Relaxed structures: Ba3SrNb2O9

Biaxial strain was applied to Ba3SrNb2O9 in the (0001) plane. Positive strain is tensile. The atoms and the rest of the lattice relaxed, so that the only stress is the imposed one.

Ba3SrNb2O9 (P63/mmc), unstable to distortion according to a learned potential, relaxed in PBEsol (VASP):
{"group": "P6_3/mmc", "cell": {"a": 5.962, "c": 15.908}, "sites": [["Ba", "2b", 0, 0, 0.25], ["Ba", "4f", "1/3", "2/3", 0.6283], ["Nb", "4f", "1/3", "2/3", 0.1566], ["O", "6h", 0.0307, 0.5154, 0.25], ["O", "12k", 0.1712, 0.3425, 0.1038], ["Sr", "2a", 0, 0, 0]]}

Ba3SrNb2O9 (P63/mmc), +1% biaxial strain in the (0001) plane, relaxed in r2SCAN (VASP):
{"group": "P6_3/mmc", "cell": {"a": 6.082, "c": 15.765}, "sites": [["Ba", "2b", 0, 0, 0.25], ["Ba", "4f", "1/3", "2/3", 0.6258], ["Nb", "4f", "1/3", "2/3", 0.1553], ["O", "6h", 0.035, 0.5175, 0.25], ["O", "12k", 0.1738, 0.3476, 0.1021], ["Sr", "2a", 0, 0, 0]]}

Ba3SrNb2O9 (P63/mmc), +1% biaxial strain in the (0001) plane, relaxed in PBEsol (VASP):
{"group": "P6_3/mmc", "cell": {"a": 6.021, "c": 15.78}, "sites": [["Ba", "2b", 0, 0, 0.25], ["Ba", "4f", "1/3", "2/3", 0.6282], ["Nb", "4f", "1/3", "2/3", 0.1559], ["O", "6h", 0.0325, 0.5162, 0.25], ["O", "12k", 0.1722, 0.3444, 0.1031], ["Sr", "2a", 0, 0, 0]]}

Ba3SrNb2O9 (P63/mmc), +2% biaxial strain in the (0001) plane, relaxed in r2SCAN (VASP):
{"group": "P6_3/mmc", "cell": {"a": 6.142, "c": 15.616}, "sites": [["Ba", "2b", 0, 0, 0.25], ["Ba", "4f", "1/3", "2/3", 0.6252], ["Nb", "4f", "1/3", "2/3", 0.1545], ["O", "6h", 0.0367, 0.5184, 0.25], ["O", "12k", 0.1749, 0.3498, 0.1011], ["Sr", "2a", 0, 0, 0]]}

Ba3SrNb2O9 (P63/mmc), +2% biaxial strain in the (0001) plane, relaxed in PBEsol (VASP):
{"group": "P6_3/mmc", "cell": {"a": 6.08, "c": 15.636}, "sites": [["Ba", "2b", 0, 0, 0.25], ["Ba", "4f", "1/3", "2/3", 0.6278], ["Nb", "4f", "1/3", "2/3", 0.1551], ["O", "6h", 0.0341, 0.5171, 0.25], ["O", "12k", 0.1733, 0.3465, 0.1023], ["Sr", "2a", 0, 0, 0]]}

Ba3SrNb2O9 (P63/mmc), +3% biaxial strain in the (0001) plane, relaxed in r2SCAN (VASP):
{"group": "P6_3/mmc", "cell": {"a": 6.202, "c": 15.462}, "sites": [["Ba", "2b", 0, 0, 0.25], ["Ba", "4f", "1/3", "2/3", 0.6242], ["Nb", "4f", "1/3", "2/3", 0.1537], ["O", "6h", 0.0384, 0.5192, 0.25], ["O", "12k", 0.176, 0.352, 0.1], ["Sr", "2a", 0, 0, 0]]}

Ba3SrNb2O9 (P63/mmc), +3% biaxial strain in the (0001) plane, relaxed in PBEsol (VASP):
{"group": "P6_3/mmc", "cell": {"a": 6.14, "c": 15.487}, "sites": [["Ba", "2b", 0, 0, 0.25], ["Ba", "4f", "1/3", "2/3", 0.6272], ["Nb", "4f", "1/3", "2/3", 0.1543], ["O", "6h", 0.0357, 0.5179, 0.25], ["O", "12k", 0.1743, 0.3487, 0.1013], ["Sr", "2a", 0, 0, 0]]}

Ba3SrNb2O9 (P63/mmc), +3% biaxial strain in the (0001) plane, other dimensions held, relaxed in r2SCAN (VASP):
{"group": "P6_3/mmc", "cell": {"a": 6.202, "c": 15.896}, "sites": [["Ba", "2b", 0, 0, 0.25], ["Ba", "4f", "1/3", "2/3", 0.6287], ["Nb", "4f", "1/3", "2/3", 0.155], ["O", "6h", 0.0391, 0.5195, 0.25], ["O", "12k", 0.1757, 0.3514, 0.1024], ["Sr", "2a", 0, 0, 0]]}

Ba3SrNb2O9 (P63/mmc), +3% biaxial strain in the (0001) plane, other dimensions held, relaxed in PBEsol (VASP):
{"group": "P6_3/mmc", "cell": {"a": 6.14, "c": 15.915}, "sites": [["Ba", "2b", 0, 0, 0.25], ["Ba", "4f", "1/3", "2/3", 0.6313], ["Nb", "4f", "1/3", "2/3", 0.1556], ["O", "6h", 0.0364, 0.5182, 0.25], ["O", "12k", 0.1741, 0.3483, 0.1036], ["Sr", "2a", 0, 0, 0]]}
